Monoclinic TiPdPt6 from first principles

TiPdPt6 was modelled from TiPdAu6 (C2/m) by replacing Au by Pt.

r2SCAN: meta-GGA DFT (VASP), gave the structure
HSE06: hybrid DFT (VASP), at the r2SCAN geometry
PBEsol: plane-wave DFT (VASP), relaxed for itself
PET-OMAD-S: machine-learned potential, relaxed for itself

Computing times, on virtual CPUs of a shared Intel Xeon server
Method | k-points | One run
r2SCAN (VASP) | 10×10×5 | not given
r2SCAN (GPAW) | 10×10×5 | 11 min on 8 CPUs
PBEsol (VASP) | 10×10×5 | not given
MS-B86bl (VASP) | 10×10×5 | not given
HSE06 (VASP) | 8×8×4 | not given
PET-OMAD-S | n/a | under 1 s on 1 CPU
One run is the wall time to compute the 8-atom cell from scratch, at fixed geometry with those k-points, plus any analysis of its bands, orbitals and charges, which differs between methods. HSE06 (VASP) takes its exact exchange from every second k-point along each axis.

HSE06 tends to make a metal's bands too wide and its moments too large, so a GGA is often nearer to measurement. The density of states is a broadened average over interpolated bands, and can be 20% or more from the value at the Fermi level itself.

The crystal is monoclinic, C2/m (No. 12), with a = 8.842 Å, b = 3.900 Å, c = 7.878 Å, β = 116.6°. Its sites are Ti 2a (0, 0, 0); Pd 2c (0, 0, 1/2); Pt 4i (0.250, 0, 0.372), 4i (0.750, 0, 0.124), 4i (0.501, 0, 0.240).

At 0 K, PET-OMAD-S finds no imaginary vibration in a supercell of 64 atoms.

Method | Formation energy (eV/atom) | Volume per atom (Å³) | Bulk modulus (GPa) | Density of states at E_F (states/eV per atom)
r2SCAN | −0.491 | 15.19 | n/a | 0.97
HSE06 | n/a | n/a | n/a | 0.67
PBEsol | −0.466 | 14.85 | n/a | 1.03
PET-OMAD-S | −0.463 | 14.85 | 246 | n/a

It has no band gap in r2SCAN, and the states at the Fermi level are mainly Pt d. It has none in HSE06 either.